Relaxed structures: AuZn

Biaxial strain was applied to AuZn in the (001) plane. Positive strain is tensile. The atoms and the rest of the lattice relaxed, so that the only stress is the imposed one.

AuZn (Pm-3m), -0.8% biaxial strain in the (001) plane, relaxed in PBEsol:
{"group": "P4/mmm", "cell": {"a": 3.103, "c": 3.175}, "sites": [["Au", "1a", 0, 0, 0], ["Zn", "1d", 0.5, 0.5, 0.5]]}

AuZn (Pm-3m), +0.8% biaxial strain in the (001) plane, relaxed in PBEsol:
{"group": "P4/mmm", "cell": {"a": 3.153, "c": 3.075}, "sites": [["Au", "1a", 0, 0, 0], ["Zn", "1d", 0.5, 0.5, 0.5]]}

AuZn (Pm-3m), +1.6% biaxial strain in the (001) plane, relaxed in PBEsol:
{"group": "P4/mmm", "cell": {"a": 3.178, "c": 3.043}, "sites": [["Au", "1a", 0, 0, 0], ["Zn", "1d", 0.5, 0.5, 0.5]]}

AuZn (Pm-3m), +1.6% biaxial strain in the (001) plane, other dimensions held, relaxed in PBEsol:
{"group": "P4/mmm", "cell": {"a": 3.178, "c": 3.128}, "sites": [["Au", "1a", 0, 0, 0], ["Zn", "1d", 0.5, 0.5, 0.5]]}
